Relaxed structures: SnPtSSe3

In SnPtSSe3, every Sn atom was replaced by Ti or Hf. Each began in the structure of SnPtSSe3, and the atoms and the lattice relaxed within its symmetry.

SnPtSSe3 (P3m1), relaxed in r2SCAN+D3(BJ) (VASP):
{"group": "P3m1", "cell": {"a": 3.729, "c": 11.506}, "sites": [["Pt", "1b", "1/3", "2/3", 0.0042], ["S", "1a", 0, 0, 0.3655], ["Se", "1a", 0, 0, 0.8913], ["Se", "1c", "2/3", "1/3", 0.1168], ["Se", "1c", "2/3", "1/3", 0.6307], ["Sn", "1b", "1/3", "2/3", 0.4915]]}

TiPtSSe3 (P3m1), relaxed in r2SCAN+D3(BJ) (VASP):
{"group": "P3m1", "cell": {"a": 3.605, "c": 11.34}, "sites": [["Pt", "1b", "1/3", "2/3", 0.0026], ["S", "1a", 0, 0, 0.3769], ["Se", "1a", 0, 0, 0.8824], ["Se", "1c", "2/3", "1/3", 0.123], ["Se", "1c", "2/3", "1/3", 0.6251], ["Ti", "1b", "1/3", "2/3", 0.4899]]}

TiPtSSe3 (P3m1), held on the lattice of SnPtSSe3, relaxed in r2SCAN+D3(BJ) (VASP):
{"group": "P3m1", "cell": {"a": 3.729, "c": 11.507}, "sites": [["Pt", "1b", "1/3", "2/3", 0.0015], ["S", "1a", 0, 0, 0.3843], ["Se", "1a", 0, 0, 0.8883], ["Se", "1c", "2/3", "1/3", 0.1149], ["Se", "1c", "2/3", "1/3", 0.6206], ["Ti", "1b", "1/3", "2/3", 0.4904]]}
